Relaxed structures: NiCo2Ge2

Films of NiCo2Ge2 with (11-20) faces were cut to different thicknesses. Each has the bulk's composition, and bare surfaces. Indices refer to the conventional cell of the ordered crystal (P-6m2). The in-plane lattice was held at the bulk's, and all atoms relaxed.

NiCo2Ge2 (P-6m2), spin-polarized, not the ground state, relaxed in r2SCAN+rVV10:
{"group": "P-6m2", "cell": {"a": 3.901, "c": 4.819}, "sites": [["Co", "2i", "2/3", "1/3", 0.2405], ["Ge", "1a", 0, 0, 0], ["Ge", "1d", "1/3", "2/3", 0.5], ["Ni", "1b", 0, 0, 0.5]]}

The (11-20) surface of NiCo2Ge2 (P-6m2), 3.9 Å film, spin-polarized, not the ground state, relaxed in r2SCAN:
10
Lattice="4.8374 0 0 0 6.778 0 0 0 14.935" pbc="T T F"
Ge 2.419 0.939 6.337
Ni 2.419 3.422 6.292
Ge 0 3.6 6.436
Co 1.221 5.622 6.846
Co 3.616 5.622 6.846
Co 1.221 2.233 8.089
Co 3.616 2.233 8.089
Ge 0 0.211 8.499
Ni 2.419 0.033 8.643
Ge 2.419 4.328 8.598

The (11-20) surface of NiCo2Ge2 (P-6m2), 3.9 Å film, spin-polarized, not the ground state, relaxed in PBEsol:
10
Lattice="4.8303 0 0 0 6.7016 0 0 0 14.935" pbc="T T F"
Ni 2.415 3.4 6.307
Ge 2.415 0.907 6.357
Ge 0 3.584 6.527
Co 1.217 5.548 6.889
Co 3.614 5.548 6.889
Co 1.217 2.198 8.046
Co 3.614 2.198 8.046
Ge 0 0.233 8.408
Ni 2.415 0.049 8.628
Ge 2.415 4.258 8.578

The (11-20) surface of NiCo2Ge2 (P-6m2), 3.9 Å film, spin-polarized, not the ground state, relaxed in r2SCAN+rVV10:
10
Lattice="4.8194 0 0 0 6.7562 0 0 0 14.935" pbc="T T F"
Ge 2.41 0.937 6.334
Ni 2.41 3.412 6.291
Ge 0 3.585 6.432
Co 1.216 5.604 6.846
Co 3.604 5.604 6.846
Co 1.216 2.226 8.089
Co 3.604 2.226 8.089
Ge 0 0.206 8.503
Ni 2.41 0.034 8.644
Ge 2.41 4.316 8.601

The (11-20) surface of NiCo2Ge2 (P-6m2), 5.8 Å film, spin-polarized, not the ground state, relaxed in r2SCAN:
15
Lattice="4.8374 0 0 0 6.778 0 0 0 16.87" pbc="T T F"
Ge 2.419 0.989 6.301
Ni 2.419 3.314 6.412
Ge 0 3.534 6.621
Co 1.206 5.629 6.635
Co 3.631 5.629 6.635
Ge 0 0.081 8.435
Ni 2.419 0.098 8.435
Co 1.174 2.295 8.435
Co 3.663 2.295 8.435
Ge 2.419 4.486 8.435
Ge 0 3.534 10.249
Co 1.206 5.629 10.235
Co 3.631 5.629 10.235
Ni 2.419 3.314 10.458
Ge 2.419 0.989 10.569

The (11-20) surface of NiCo2Ge2 (P-6m2), 5.8 Å film, spin-polarized, not the ground state, relaxed in PBEsol:
15
Lattice="4.8303 0 0 0 6.7016 0 0 0 16.87" pbc="T T F"
Ge 2.415 0.98 6.327
Ni 2.415 3.306 6.419
Ge 0 3.496 6.725
Co 1.198 5.565 6.658
Co 3.632 5.565 6.658
Ge 0 0.082 8.435
Ni 2.415 0.074 8.435
Co 1.202 2.249 8.435
Co 3.628 2.249 8.435
Ge 2.415 4.433 8.435
Ge 0 3.496 10.145
Co 1.198 5.565 10.212
Co 3.632 5.565 10.212
Ge 2.415 0.98 10.543
Ni 2.415 3.306 10.451

The (11-20) surface of NiCo2Ge2 (P-6m2), 5.8 Å film, spin-polarized, not the ground state, relaxed in r2SCAN+rVV10:
15
Lattice="4.8194 0 0 0 6.7562 0 0 0 16.87" pbc="T T F"
Ge 2.41 0.989 6.301
Ni 2.41 3.31 6.415
Ge 0 3.52 6.634
Co 1.2 5.614 6.632
Co 3.619 5.614 6.632
Ge 0 0.073 8.435
Ni 2.41 0.093 8.435
Co 1.172 2.281 8.435
Co 3.647 2.281 8.435
Ge 2.41 4.471 8.435
Ge 0 3.52 10.236
Co 1.2 5.614 10.239
Co 3.619 5.614 10.239
Ni 2.41 3.31 10.455
Ge 2.41 0.989 10.569

The (11-20) surface of NiCo2Ge2 (P-6m2), 7.7 Å film, spin-polarized, not the ground state, relaxed in r2SCAN:
20
Lattice="4.8374 0 0 0 6.778 0 0 0 18.8051" pbc="T T F"
Ge 2.419 1.015 6.327
Ni 2.419 3.36 6.341
Ge 0 3.597 6.538
Co 1.202 5.691 6.615
Co 3.636 5.691 6.615
Co 1.181 2.214 8.271
Co 3.657 2.214 8.271
Ge 2.419 4.499 8.356
Ni 2.419 0.009 8.524
Ge 0 6.729 8.548
Ge 0 3.34 10.257
Ni 2.419 3.398 10.281
Ge 2.419 1.11 10.449
Co 1.181 5.603 10.534
Co 3.657 5.603 10.534
Co 1.202 2.302 12.19
Co 3.636 2.302 12.19
Ge 0 0.208 12.267
Ge 2.419 4.404 12.478
Ni 2.419 6.749 12.464

The (11-20) surface of NiCo2Ge2 (P-6m2), 7.7 Å film, spin-polarized, not the ground state, relaxed in PBEsol:
20
Lattice="4.8303 0 0 0 6.7016 0 0 0 18.8051" pbc="T T F"
Ge 2.415 0.978 6.373
Ni 2.415 3.31 6.376
Ge 0 3.519 6.661
Co 1.187 5.586 6.668
Co 3.644 5.586 6.668
Co 1.175 2.228 8.356
Co 3.655 2.228 8.356
Ge 2.415 4.452 8.38
Ge 0 0.008 8.506
Ni 2.415 0.027 8.494
Ge 0 3.359 10.299
Ni 2.415 3.378 10.311
Ge 2.415 1.101 10.425
Co 1.175 5.579 10.449
Co 3.655 5.579 10.449
Ge 0 0.169 12.144
Co 1.187 2.235 12.137
Co 3.644 2.235 12.137
Ge 2.415 4.329 12.432
Ni 2.415 6.661 12.429

The (11-20) surface of NiCo2Ge2 (P-6m2), 7.7 Å film, spin-polarized, not the ground state, relaxed in r2SCAN+rVV10:
20
Lattice="4.8194 0 0 0 6.7562 0 0 0 18.8051" pbc="T T F"
Ge 2.41 1.013 6.331
Ni 2.41 3.353 6.35
Ge 0 3.579 6.549
Co 1.196 5.671 6.62
Co 3.623 5.671 6.62
Co 1.176 2.208 8.279
Co 3.644 2.208 8.279
Ge 2.41 4.484 8.364
Ni 2.41 0.009 8.521
Ge 0 6.711 8.555
Ge 0 3.333 10.25
Ni 2.41 3.387 10.284
Ge 2.41 1.106 10.441
Co 1.176 5.586 10.526
Co 3.644 5.586 10.526
Co 1.196 2.293 12.185
Co 3.623 2.293 12.185
Ge 0 0.201 12.256
Ge 2.41 4.391 12.474
Ni 2.41 6.731 12.455
